Relaxed structures: La2Pd2Ge

Films of La2Pd2Ge were cut with (100) or (101) faces. Each has the bulk's composition, and bare surfaces. Indices refer to the conventional cell of the ordered crystal (P4/mbm). The in-plane lattice was held at the bulk's, and all atoms relaxed.

La2Pd2Ge (P4/mbm), relaxed in PBEsol:
{"group": "P4/mbm", "cell": {"a": 7.516, "c": 3.994}, "sites": [["Ge", "2b", 0, 0, 0.5], ["La", "4g", 0.1822, 0.6822, 0], ["Pd", "4h", 0.1286, 0.3714, 0.5]]}

La2Pd2Ge (P4/mbm), relaxed in r2SCAN+D3(BJ)-ATM:
{"group": "P4/mbm", "cell": {"a": 7.607, "c": 4.005}, "sites": [["Ge", "2b", 0, 0, 0.5], ["La", "4g", 0.1839, 0.6839, 0], ["Pd", "4h", 0.1272, 0.3728, 0.5]]}

The (100) surface of La2Pd2Ge (P4/mbm), 11.3 Å film, relaxed in r2SCAN:
15
Lattice="7.6458 0 0 0 4.0169 0 0 0 23.2543" pbc="T T F"
Pd 0.554 2.008 6.597
La 5.887 0 6.707
Ge 4.073 2.008 8.234
La 1.593 0 8.727
Pd 6.705 2.008 8.824
La 5.391 0 10.523
Pd 2.827 2.008 10.537
Ge 0 2.008 11.627
La 2.255 0 12.732
Pd 4.819 2.008 12.717
Pd 0.941 2.008 14.431
La 6.053 0 14.527
Ge 3.573 2.008 15.02
La 1.759 0 16.547
Pd 7.092 2.008 16.657

The (100) surface of La2Pd2Ge (P4/mbm), 11.3 Å film, relaxed in PBEsol:
15
Lattice="7.5159 0 0 0 3.9943 0 0 0 23.2543" pbc="T T F"
Pd 0.646 1.997 6.731
La 5.842 0 6.767
Ge 3.982 1.997 8.244
La 1.54 0 8.82
Pd 6.576 1.997 8.87
La 5.267 0 10.519
Pd 2.773 1.997 10.566
Ge 0 1.997 11.627
La 2.249 0 12.735
Pd 4.743 1.997 12.688
La 5.976 0 14.435
Pd 0.939 1.997 14.385
Ge 3.534 1.997 15.01
La 1.674 0 16.488
Pd 6.87 1.997 16.524

The (100) surface of La2Pd2Ge (P4/mbm), 11.3 Å film, relaxed in r2SCAN+D3(BJ)-ATM:
15
Lattice="7.6074 0 0 0 4.005 0 0 0 23.2543" pbc="T T F"
Pd 0.581 2.003 6.624
La 5.855 0 6.712
Ge 4.038 2.003 8.233
La 1.57 0 8.754
Pd 6.666 2.003 8.83
La 5.357 0 10.52
Pd 2.809 2.003 10.548
Ge 0 2.003 11.627
La 2.25 0 12.734
Pd 4.799 2.003 12.707
Pd 0.942 2.003 14.424
La 6.038 0 14.5
Ge 3.569 2.003 15.021
La 1.752 0 16.542
Pd 7.026 2.003 16.63

The (101) surface of La2Pd2Ge (P4/mbm), 10.6 Å film, relaxed in r2SCAN:
30
Lattice="7.6458 0 0 0 8.6367 0 0 0 23.103" pbc="T T F"
La 5.814 1.645 6.816
Pd 2.427 7.309 6.903
Pd 5.039 7.835 7.287
Ge 7.621 7.68 7.481
La 1.424 4.695 7.742
Pd 1.097 1.329 8.139
La 5.332 5.296 8.367
Ge 3.538 2.561 8.781
Pd 6.893 3.095 9.204
La 2.615 8.075 9.556
Pd 2.916 4.871 10.118
La 6.255 0.211 10.152
Ge 0.139 5.813 10.584
Pd 4.827 6.583 11.117
La 1.407 2.754 11.332
La 5.23 3.543 11.771
Pd 1.004 8.351 11.986
Ge 3.962 0.485 12.519
Pd 6.739 1.426 12.985
La 2.432 6.086 12.951
La 6.438 6.858 13.547
Pd 3.071 3.203 13.899
Ge 7.361 3.736 14.322
La 1.509 1.001 14.736
Pd 4.92 4.969 14.964
La 5.247 1.603 15.361
Ge 3.798 7.254 15.622
Pd 1.216 7.099 15.816
Pd 6.25 7.625 16.2
La 1.991 4.653 16.287

The (101) surface of La2Pd2Ge (P4/mbm), 10.6 Å film, relaxed in PBEsol:
30
Lattice="7.5159 0 0 0 8.5114 0 0 0 23.103" pbc="T T F"
La 5.912 1.638 6.835
Pd 2.339 7.232 6.999
Pd 4.878 7.875 7.502
La 1.414 4.538 7.729
Ge 7.439 7.442 7.677
Pd 1.092 1.285 8.18
La 5.189 5.212 8.291
Ge 3.572 2.449 8.802
Pd 6.778 3.083 9.25
La 2.527 7.907 9.664
Pd 2.834 4.787 10.097
La 6.103 0.298 10.206
Ge 0.06 5.717 10.482
Pd 4.82 6.424 11.016
La 1.411 2.666 11.317
La 5.169 3.539 11.786
Pd 1.062 8.293 12.087
Ge 3.818 0.489 12.621
La 2.346 5.908 12.897
Pd 6.592 1.419 13.006
La 6.285 6.81 13.439
Pd 3.02 3.123 13.853
Ge 7.33 3.757 14.301
La 1.431 0.994 14.812
Pd 4.85 4.921 14.923
La 5.172 1.668 15.374
Ge 3.681 7.275 15.427
Pd 1.12 6.842 15.601
Pd 6.097 7.486 16.104
La 2.154 4.568 16.268

The (101) surface of La2Pd2Ge (P4/mbm), 10.6 Å film, relaxed in r2SCAN+D3(BJ)-ATM:
30
Lattice="7.6074 0 0 0 8.5973 0 0 0 23.103" pbc="T T F"
La 5.798 1.651 6.813
Pd 2.404 7.282 6.906
Pd 4.999 7.818 7.31
Ge 7.572 7.637 7.5
La 1.42 4.664 7.741
Pd 1.104 1.325 8.146
La 5.305 5.274 8.362
Ge 3.538 2.543 8.79
Pd 6.862 3.084 9.219
La 2.597 8.029 9.569
Pd 2.895 4.851 10.123
La 6.211 0.225 10.155
Ge 0.126 5.777 10.589
Pd 4.815 6.548 11.113
La 1.41 2.731 11.332
La 5.214 3.538 11.771
Pd 1.011 8.318 11.99
Ge 3.93 0.492 12.515
La 2.407 6.044 12.948
Pd 6.699 1.417 12.98
La 6.4 6.837 13.534
Pd 3.059 3.185 13.884
Ge 7.341 3.726 14.313
La 1.501 0.994 14.741
Pd 4.908 4.944 14.957
La 5.223 1.604 15.362
Ge 3.768 7.229 15.603
Pd 1.195 7.047 15.793
Pd 6.208 7.584 16.197
La 1.995 4.618 16.29
